Relaxed structures: Cu10SnGe

Hydrostatic pressure was applied to Cu10SnGe. The atoms and the lattice relaxed at each pressure.

Cu10SnGe (C2/m), relaxed in SG4 (VASP):
{"group": "C2/m", "cell": {"a": 7.567, "b": 7.578, "c": 5.558, "beta": 109.74}, "sites": [["Cu", "4e", 0.25, 0.25, 0], ["Cu", "4i", 0.159, 0.5, 0.6682], ["Cu", "4i", 0.1708, 0, 0.6547], ["Cu", "8j", 0.0864, 0.2563, 0.3445], ["Ge", "2b", 0, 0.5, 0], ["Sn", "2a", 0, 0, 0]]}

Cu10SnGe (C2/m), relaxed in r2SCAN+D3(BJ)-ATM (our DFT code):
{"group": "C2/m", "cell": {"a": 7.597, "b": 7.594, "c": 5.515, "beta": 109.95}, "sites": [["Cu", "4e", 0.25, 0.25, 0], ["Cu", "4i", 0.1587, 0.5, 0.6687], ["Cu", "4i", 0.1706, 0, 0.6535], ["Cu", "8j", 0.0866, 0.2568, 0.3449], ["Ge", "2b", 0, 0.5, 0], ["Sn", "2a", 0, 0, 0]]}

Cu10SnGe (C2/m), relaxed in HISS (our DFT code):
{"group": "C2/m", "cell": {"a": 7.829, "b": 7.829, "c": 5.429, "beta": 111.02}, "sites": [["Cu", "4e", 0.25, 0.25, 0], ["Cu", "4i", 0.1586, 0, 0.6713], ["Cu", "4i", 0.1708, 0.5, 0.6515], ["Cu", "8j", 0.0852, 0.2416, 0.3404], ["Ge", "2a", 0, 0, 0], ["Sn", "2b", 0, 0.5, 0]]}

Cu10SnGe (C2/m), relaxed in LDA (SIESTA):
{"group": "C2/m", "cell": {"a": 7.503, "b": 7.494, "c": 5.486, "beta": 109.82}, "sites": [["Cu", "4e", 0.25, 0.25, 0], ["Cu", "4i", 0.1585, 0.5, 0.6659], ["Cu", "4i", 0.17, 0, 0.6518], ["Cu", "8j", 0.0873, 0.2566, 0.3475], ["Ge", "2b", 0, 0.5, 0], ["Sn", "2a", 0, 0, 0]]}

Cu10SnGe (C2/m), at 1.5 GPa, relaxed in r2SCAN (our DFT code):
{"group": "C2/m", "cell": {"a": 7.597, "b": 7.595, "c": 5.523, "beta": 109.92}, "sites": [["Cu", "4e", 0.25, 0.25, 0], ["Cu", "4i", 0.1587, 0.5, 0.6686], ["Cu", "4i", 0.1706, 0, 0.6535], ["Cu", "8j", 0.0866, 0.2568, 0.3449], ["Ge", "2b", 0, 0.5, 0], ["Sn", "2a", 0, 0, 0]]}

Cu10SnGe (C2/m), at 1.5 GPa, relaxed in PBEsol (our DFT code):
{"group": "C2/m", "cell": {"a": 7.522, "b": 7.533, "c": 5.546, "beta": 109.66}, "sites": [["Cu", "4e", 0.25, 0.25, 0], ["Cu", "4i", 0.159, 0.5, 0.6681], ["Cu", "4i", 0.1707, 0, 0.6548], ["Cu", "8j", 0.0866, 0.2561, 0.345], ["Ge", "2b", 0, 0.5, 0], ["Sn", "2a", 0, 0, 0]]}

Cu10SnGe (C2/m), at 1.5 GPa, relaxed in SG4 (VASP):
{"group": "C2/m", "cell": {"a": 7.541, "b": 7.55, "c": 5.541, "beta": 109.73}, "sites": [["Cu", "4e", 0.25, 0.25, 0], ["Cu", "4i", 0.1591, 0.5, 0.6681], ["Cu", "4i", 0.1707, 0, 0.6548], ["Cu", "8j", 0.0864, 0.2562, 0.3444], ["Ge", "2b", 0, 0.5, 0], ["Sn", "2a", 0, 0, 0]]}

Cu10SnGe (C2/m), at 1.5 GPa, relaxed in HSE06 (our DFT code):
{"group": "C2/m", "cell": {"a": 7.798, "b": 7.808, "c": 5.438, "beta": 110.87}, "sites": [["Cu", "4e", 0.25, 0.25, 0], ["Cu", "4i", 0.1586, 0, 0.6706], ["Cu", "4i", 0.1707, 0.5, 0.6515], ["Cu", "8j", 0.0857, 0.2418, 0.3418], ["Ge", "2a", 0, 0, 0], ["Sn", "2b", 0, 0.5, 0]]}

Cu10SnGe (C2/m), at 1.5 GPa, relaxed in HISS (our DFT code):
{"group": "C2/m", "cell": {"a": 7.797, "b": 7.798, "c": 5.408, "beta": 111.02}, "sites": [["Cu", "4e", 0.25, 0.25, 0], ["Cu", "4i", 0.1587, 0, 0.6711], ["Cu", "4i", 0.1707, 0.5, 0.6515], ["Cu", "8j", 0.0852, 0.2416, 0.3404], ["Ge", "2a", 0, 0, 0], ["Sn", "2b", 0, 0.5, 0]]}

Cu10SnGe (C2/m), at 3 GPa, relaxed in r2SCAN (our DFT code):
{"group": "C2/m", "cell": {"a": 7.573, "b": 7.569, "c": 5.505, "beta": 109.93}, "sites": [["Cu", "4e", 0.25, 0.25, 0], ["Cu", "4i", 0.1588, 0.5, 0.6686], ["Cu", "4i", 0.1706, 0, 0.6536], ["Cu", "8j", 0.0866, 0.2567, 0.3448], ["Ge", "2b", 0, 0.5, 0], ["Sn", "2a", 0, 0, 0]]}

Cu10SnGe (C2/m), at 3 GPa, relaxed in PBEsol (our DFT code):
{"group": "C2/m", "cell": {"a": 7.499, "b": 7.508, "c": 5.528, "beta": 109.66}, "sites": [["Cu", "4e", 0.25, 0.25, 0], ["Cu", "4i", 0.1591, 0.5, 0.6681], ["Cu", "4i", 0.1706, 0, 0.6548], ["Cu", "8j", 0.0865, 0.2561, 0.3449], ["Ge", "2b", 0, 0.5, 0], ["Sn", "2a", 0, 0, 0]]}

Cu10SnGe (C2/m), at 3 GPa, relaxed in SG4 (VASP):
{"group": "C2/m", "cell": {"a": 7.52, "b": 7.527, "c": 5.522, "beta": 109.75}, "sites": [["Cu", "4e", 0.25, 0.25, 0], ["Cu", "4i", 0.1592, 0.5, 0.6681], ["Cu", "4i", 0.1706, 0, 0.6548], ["Cu", "8j", 0.0864, 0.2562, 0.3443], ["Ge", "2b", 0, 0.5, 0], ["Sn", "2a", 0, 0, 0]]}

Cu10SnGe (C2/m), at 3 GPa, relaxed in HSE06 (our DFT code):
{"group": "C2/m", "cell": {"a": 7.767, "b": 7.779, "c": 5.418, "beta": 110.85}, "sites": [["Cu", "4e", 0.25, 0.25, 0], ["Cu", "4i", 0.1586, 0, 0.6705], ["Cu", "4i", 0.1706, 0.5, 0.6515], ["Cu", "8j", 0.0857, 0.2419, 0.3418], ["Ge", "2a", 0, 0, 0], ["Sn", "2b", 0, 0.5, 0]]}

Cu10SnGe (C2/m), at 3 GPa, relaxed in HISS (our DFT code):
{"group": "C2/m", "cell": {"a": 7.766, "b": 7.769, "c": 5.389, "beta": 111.01}, "sites": [["Cu", "4e", 0.25, 0.25, 0], ["Cu", "4i", 0.1588, 0, 0.671], ["Cu", "4i", 0.1706, 0.5, 0.6515], ["Cu", "8j", 0.0852, 0.2417, 0.3404], ["Ge", "2a", 0, 0, 0], ["Sn", "2b", 0, 0.5, 0]]}

Cu10SnGe (C2/m), at 6 GPa, relaxed in r2SCAN (our DFT code):
{"group": "C2/m", "cell": {"a": 7.529, "b": 7.526, "c": 5.47, "beta": 109.94}, "sites": [["Cu", "4e", 0.25, 0.25, 0], ["Cu", "4i", 0.159, 0.5, 0.6685], ["Cu", "4i", 0.1705, 0, 0.6536], ["Cu", "8j", 0.0865, 0.2567, 0.3445], ["Ge", "2b", 0, 0.5, 0], ["Sn", "2a", 0, 0, 0]]}

Cu10SnGe (C2/m), at 6 GPa, relaxed in PBEsol (our DFT code):
{"group": "C2/m", "cell": {"a": 7.458, "b": 7.464, "c": 5.494, "beta": 109.68}, "sites": [["Cu", "4e", 0.25, 0.25, 0], ["Cu", "4i", 0.1593, 0.5, 0.6681], ["Cu", "4i", 0.1705, 0, 0.6549], ["Cu", "8j", 0.0865, 0.2561, 0.3446], ["Ge", "2b", 0, 0.5, 0], ["Sn", "2a", 0, 0, 0]]}

Cu10SnGe (C2/m), at 6 GPa, relaxed in SG4 (VASP):
{"group": "C2/m", "cell": {"a": 7.478, "b": 7.482, "c": 5.49, "beta": 109.76}, "sites": [["Cu", "4e", 0.25, 0.25, 0], ["Cu", "4i", 0.1593, 0.5, 0.6681], ["Cu", "4i", 0.1705, 0, 0.6548], ["Cu", "8j", 0.0863, 0.2562, 0.3441], ["Ge", "2b", 0, 0.5, 0], ["Sn", "2a", 0, 0, 0]]}

Cu10SnGe (C2/m), at 6 GPa, relaxed in r2SCAN+D3(BJ)-ATM (our DFT code):
{"group": "C2/m", "cell": {"a": 7.509, "b": 7.5, "c": 5.448, "beta": 109.98}, "sites": [["Cu", "4e", 0.25, 0.25, 0], ["Cu", "4i", 0.159, 0.5, 0.6686], ["Cu", "4i", 0.1704, 0, 0.6538], ["Cu", "8j", 0.0864, 0.2566, 0.3444], ["Ge", "2b", 0, 0.5, 0], ["Sn", "2a", 0, 0, 0]]}

Cu10SnGe (C2/m), at 6 GPa, relaxed in HSE06 (our DFT code):
{"group": "C2/m", "cell": {"a": 7.715, "b": 7.723, "c": 5.381, "beta": 110.86}, "sites": [["Cu", "4e", 0.25, 0.25, 0], ["Cu", "4i", 0.1588, 0, 0.6703], ["Cu", "4i", 0.1706, 0.5, 0.6517], ["Cu", "8j", 0.0856, 0.2421, 0.3417], ["Ge", "2a", 0, 0, 0], ["Sn", "2b", 0, 0.5, 0]]}

Cu10SnGe (C2/m), at 6 GPa, relaxed in HISS (our DFT code):
{"group": "C2/m", "cell": {"a": 7.713, "b": 7.717, "c": 5.351, "beta": 111.01}, "sites": [["Cu", "4e", 0.25, 0.25, 0], ["Cu", "4i", 0.1589, 0, 0.6708], ["Cu", "4i", 0.1705, 0.5, 0.6516], ["Cu", "8j", 0.0852, 0.2418, 0.3404], ["Ge", "2a", 0, 0, 0], ["Sn", "2b", 0, 0.5, 0]]}

Cu10SnGe (C2/m), at 6 GPa, relaxed in LDA (SIESTA):
{"group": "C2/m", "cell": {"a": 7.42, "b": 7.409, "c": 5.431, "beta": 109.8}, "sites": [["Cu", "4e", 0.25, 0.25, 0], ["Cu", "4i", 0.1588, 0.5, 0.6661], ["Cu", "4i", 0.1699, 0, 0.6523], ["Cu", "8j", 0.0871, 0.2563, 0.3468], ["Ge", "2b", 0, 0.5, 0], ["Sn", "2a", 0, 0, 0]]}
